Monoclinic Ba2In2O5 from first principles

This crystal was built from Sr2Sc2O5 (C2/m) by replacing Sr by Ba, then replacing Sc by In.

How was it computed?
VASP relaxed the cell in r2SCAN, with PBE PAW potentials (O, In_d, Ba_sv_GW), a 520 eV cutoff, Gaussian smearing of 0.02 eV. That geometry also served for the hybrid HSE06 (VASP). A copy was also relaxed with PBEsol (VASP).

Computing times, on virtual CPUs of a shared Intel Xeon server
Method | k-points | One run
r2SCAN (VASP) | 6×6×4 | 6.9 min on 2 CPUs
PBEsol (VASP) | 6×6×4 | 2.3 min on 2 CPUs
SCAN (VASP) | 6×6×4 | 6.7 min on 2 CPUs
HSE06 (VASP) | 3×3×2 | 1.7 min on 16 CPUs
One run is the wall time to compute the 9-atom cell from scratch, at fixed geometry with those k-points, plus any analysis of its bands, orbitals and charges, which differs between methods.

Optical values are for the mean permittivity over polarisations, from direct transitions, broadened by 0.1 eV or more, and lack excitons, local fields and phonons. They have a k-mesh of their own (8×8×6), which can leave them a few per cent off. For HSE06 they come from the transitions of r2SCAN, all moved by the difference between the direct gaps, which can jump by a few tenths of an eV where that gap changes its k-point or its bands. The onset of absorption is not the band gap. In tests on known crystals, it was typically 23% too low in PBEsol and 8% too low in r2SCAN, but 9% too high with the hybrid HSE06. In tests on transparent crystals, the index at 589 nm was typically 11% too high in PBEsol and 6% too high in r2SCAN, and 3 or 4% off with the hybrid HSE06.

Where are the atoms?
The crystal is monoclinic (C2/m). Its primitive cell in extended XYZ format, in Å:
9
Lattice="5.9123 -2.1786 0.1667 5.9123 2.1786 0.1667 -2.2581 0 5.9398" pbc="T T T"
O 0 0 0
O 0.54 0 3.373
O 9.027 0 2.9
O 3.811 0 0.516
O 5.755 0 5.757
In -0.254 0 5.258
In 9.82 0 1.015
Ba 3.094 0 4.137
Ba 6.472 0 2.137

What is known of its stability?
At 0 K, the machine-learned potential MACE-MPA-0 finds no imaginary vibration in a supercell of 72 atoms.

What does the calculation predict?
Band gap (eV): r2SCAN gives 2.29, HSE06 gives 3.16, PBEsol gives 1.73
Formation energy (eV/atom): r2SCAN gives −2.290, PBEsol gives −2.111
Volume per atom (Å³): r2SCAN gives 17.18, PBEsol gives 16.88
Onset of strong absorption (10 per μm), in eV: r2SCAN gives 3.60, HSE06 gives 4.23, PBEsol gives 3.05
Reflectance at 589 nm (%): r2SCAN gives 13.2, HSE06 gives 11.0, PBEsol gives 16.6
Refractive index at 589 nm: r2SCAN gives 2.14, HSE06 gives 1.99, PBEsol gives 2.36

In r2SCAN the valence edge is mainly O p; the conduction edge is mainly In s and O s.